Crystal record: GaAl5N5As (P3m1)

The starting structure is that of AlN (P6_3mc), with 1/6 of the Al replaced by Ga and 1/6 of the N replaced by As in one ordered arrangement.

Structure relaxed by rVV10 in our DFT code.

Computing times, on virtual CPUs of a shared Intel Xeon (Granite Rapids) server
Method | k-points | One run
rVV10 (our DFT code) | 12×12×2 | 72 s on 1 CPU
TPSS (VASP) | 12×12×2 | not given
One run is the wall time to compute the 12-atom cell from scratch, at fixed geometry with those k-points, plus any analysis of its bands, orbitals and charges, which differs between methods.

A machine-learned potential finds that this structure, once disturbed, distorts and gains at least 34 meV per atom. The density of states is a broadened average over interpolated bands, and can be 20% or more from the value at the Fermi level itself. The geometry comes from the rVV10 functional, which tends to make lattice constants too large, by up to about 3%.

The crystal is trigonal (P3m1). Its primitive cell in POSCAR format:
GaAl5N5As
1.0
3.1173 0 0
-1.5586 2.6996 0
0 0 18.7173
N Al Ga As
5 5 1 1
Direct
0.6667 0.3333 0.2295
0.3333 0.6667 0.0947
0.6667 0.3333 0.6896
0.6667 0.3333 0.9595
0.3333 0.6667 0.8244
0.6667 0.3333 0.1282
0.6667 0.3333 0.5864
0.3333 0.6667 0.7227
0.6667 0.3333 0.8579
0.3333 0.6667 0.9931
0.3333 0.6667 0.2693
0.3333 0.6667 0.4048

Method | Formation energy (eV/atom) | Volume per atom (Å³) | Density of states within 0.4 eV of E_F (states/eV per atom)
rVV10 | −1.036 | 13.13 | 0.09

It has no band gap in rVV10.